VCo3Ga4 (P4/mmm)

This crystal was modelled from MnCo3Ga4 (P4/mmm) by replacing Mn by V.

The geometry is from r2SCAN (our DFT code, 500 eV cutoff) under symmetry constraints. Single-point runs followed with PBEsol+SOC (VASP). Values from the hybrid HSE06 (our DFT code) and PBEsol (our DFT code) follow a separate relaxation.

Computing times, on virtual CPUs of a shared AMD EPYC server
Method | k-points | One run
r2SCAN (our DFT code) | 14×14×3 | 56 s on 1 CPU
PBEsol (our DFT code) | 14×14×3 | 40 s on 1 CPU
PBEsol+SOC (VASP) | 14×14×3 | not given
r2SCAN (our DFT code, second run) | 14×14×3 | 32 s on 1 CPU
HSE06 (our DFT code) | 11×11×3 | 43 s on 6 CPUs
HISS (our DFT code) | 11×11×3 | 46 s on 6 CPUs
One run is the wall time to compute the 8-atom cell from scratch, at fixed geometry with those k-points, plus any analysis of its bands, orbitals and charges, which differs between methods.

The properties listed below are for a state with no moment on Co. HSE06 tends to make a metal's bands too wide and its moments too large, so a GGA is often nearer to measurement. The density of states is a broadened average over interpolated bands, and can be 20% or more from the value at the Fermi level itself.

The crystal is tetragonal (P4/mmm). Its primitive cell in POSCAR format:
VCo3Ga4
1.0
0 1.9821 -1.9821
0 1.9821 1.9821
12.3059 0 0
V Co Ga
1 3 4
Direct
0 0 0
0 0 0.5
0 0 0.2652
0 0 0.7348
0.5 0.5 0.1458
0.5 0.5 0.8542
0.5 0.5 0.3819
0.5 0.5 0.6181

At 0 K, r2SCAN finds no imaginary vibration at the zone centre.

Property | r2SCAN | HSE06 | PBEsol | PBEsol+SOC
Formation energy (eV/atom) | −0.181 | −0.105 | −0.292 | n/a
Volume per atom (Å³) | 12.09 | 12.03 | 11.99 | n/a
Bulk modulus (GPa) | n/a | 191 | 189 | n/a
Density of states at E_F (states/eV per atom) | 0.51 | 0.28 | 0.59 | 0.60
Shear modulus (GPa) | n/a | 96 | 82 | n/a
Debye temperature from elasticity (K) | n/a | 481 | 446 | n/a
Highest phonon at Γ (cm⁻¹) | 282 | 286 | 279 | n/a

It has no band gap in r2SCAN, and the states at the Fermi level are mainly Co d and V d. It has none in HSE06 or HISS either.